Relaxed structures: Mo2SSe3

In Mo2SSe3, one Mo atom in 12 (next to 3 S and 3 Se) was replaced by Nb or Sn. All runs used one cell of 36 atoms, in which the atoms and the lattice relaxed.

Mo2SSe3 (P-3m1), relaxed in r2SCAN+D3(BJ) (VASP):
{"group": "P-3m1", "cell": {"a": 3.268, "c": 25.68}, "sites": [["Mo", "2d", "1/3", "2/3", 0.1271], ["Mo", "2d", "1/3", "2/3", 0.6179], ["S", "2d", "1/3", "2/3", 0.4409], ["Se", "2d", "1/3", "2/3", 0.3166], ["Se", "2d", "1/3", "2/3", 0.8079], ["Se", "2d", "1/3", "2/3", 0.9379]]}

Nb substituting for Mo (next to 3 S and 3 Se) in Mo2SSe3 (P-3m1), 1 in 12, spin-polarized, relaxed in r2SCAN+D3(BJ) (VASP):
{"group": "P31m", "cell": {"a": 5.689, "c": 25.555}, "sites": [["Mo", "1a", 0, 0, 0.8726], ["Mo", "2b", "1/3", "2/3", 0.3833], ["Mo", "2b", "1/3", "2/3", 0.8726], ["Mo", "3c", 0, 0.6667, 0.617], ["Mo", "3c", 0, 0.6667, 0.1274], ["Nb", "1a", 0, 0, 0.3837], ["S", "1a", 0, 0, 0.5583], ["S", "2b", "1/3", "2/3", 0.5583], ["S", "3c", 0, 0.6594, 0.4417], ["Se", "1a", 0, 0, 0.0623], ["Se", "1a", 0, 0, 0.1926], ["Se", "1a", 0, 0, 0.6826], ["Se", "2b", "1/3", "2/3", 0.0623], ["Se", "2b", "1/3", "2/3", 0.1925], ["Se", "2b", "1/3", "2/3", 0.6826], ["Se", "3c", 0, 0.6612, 0.317], ["Se", "3c", 0, 0.6667, 0.8075], ["Se", "3c", 0, 0.6667, 0.9377]]}

Nb substituting for Mo (next to 3 S and 3 Se) in Mo2SSe3 (P-3m1), 1 in 12, spin-polarized, relaxed in PBE+D3(BJ) (VASP):
{"group": "P31m", "cell": {"a": 5.646, "c": 25.037}, "sites": [["Mo", "1a", 0, 0, 0.1273], ["Mo", "2b", "1/3", "2/3", 0.1273], ["Mo", "2b", "1/3", "2/3", 0.6172], ["Mo", "3c", 0, 0.6667, 0.3826], ["Mo", "3c", 0, 0.6668, 0.8728], ["Nb", "1a", 0, 0, 0.6168], ["S", "1a", 0, 0, 0.4429], ["S", "2b", "1/3", "2/3", 0.443], ["S", "3c", 0, 0.6595, 0.5568], ["Se", "1a", 0, 0, 0.3148], ["Se", "1a", 0, 0, 0.8055], ["Se", "1a", 0, 0, 0.94], ["Se", "2b", "1/3", "2/3", 0.3149], ["Se", "2b", "1/3", "2/3", 0.8056], ["Se", "2b", "1/3", "2/3", 0.9399], ["Se", "3c", 0, 0.6614, 0.6856], ["Se", "3c", 0, 0.6667, 0.1945], ["Se", "3c", 0, 0.6667, 0.06]]}

Sn substituting for Mo (next to 3 S and 3 Se) in Mo2SSe3 (P-3m1), 1 in 12, spin-polarized, relaxed in r2SCAN+D3(BJ) (VASP):
{"group": "P31m", "cell": {"a": 5.733, "c": 25.591}, "sites": [["Mo", "1a", 0, 0, 0.8726], ["Mo", "2b", "1/3", "2/3", 0.382], ["Mo", "2b", "1/3", "2/3", 0.8726], ["Mo", "3c", 0, 0.6667, 0.1263], ["Mo", "3c", 0, 0.6668, 0.6183], ["S", "1a", 0, 0, 0.5597], ["S", "2b", "1/3", "2/3", 0.56], ["S", "3c", 0, 0.6379, 0.4433], ["Se", "1a", 0, 0, 0.0617], ["Se", "1a", 0, 0, 0.1911], ["Se", "1a", 0, 0, 0.6835], ["Se", "2b", "1/3", "2/3", 0.0617], ["Se", "2b", "1/3", "2/3", 0.191], ["Se", "2b", "1/3", "2/3", 0.6834], ["Se", "3c", 0, 0.6435, 0.3149], ["Se", "3c", 0, 0.6667, 0.9373], ["Se", "3c", 0, 0.6667, 0.808], ["Sn", "1a", 0, 0, 0.3856]]}

Sn substituting for Mo (next to 3 S and 3 Se) in Mo2SSe3 (P-3m1), 1 in 12, spin-polarized, relaxed in PBE+D3(BJ) (VASP) (doubtful):
{"group": "P31m", "cell": {"a": 5.689, "c": 25.076}, "sites": [["Mo", "1a", 0, 0, 0.1273], ["Mo", "2b", "1/3", "2/3", 0.1273], ["Mo", "2b", "1/3", "2/3", 0.6186], ["Mo", "3c", 0, 0.6668, 0.8738], ["Mo", "3c", 0, 0.6669, 0.3815], ["S", "1a", 0, 0, 0.4417], ["S", "2b", "1/3", "2/3", 0.4414], ["S", "3c", 0, 0.6317, 0.5547], ["Se", "1a", 0, 0, 0.3142], ["Se", "1a", 0, 0, 0.8069], ["Se", "1a", 0, 0, 0.9406], ["Se", "2b", "1/3", "2/3", 0.3142], ["Se", "2b", "1/3", "2/3", 0.8072], ["Se", "2b", "1/3", "2/3", 0.9405], ["Se", "3c", 0, 0.6432, 0.688], ["Se", "3c", 0, 0.6667, 0.0605], ["Se", "3c", 0, 0.6667, 0.194], ["Sn", "1a", 0, 0, 0.6132]]}
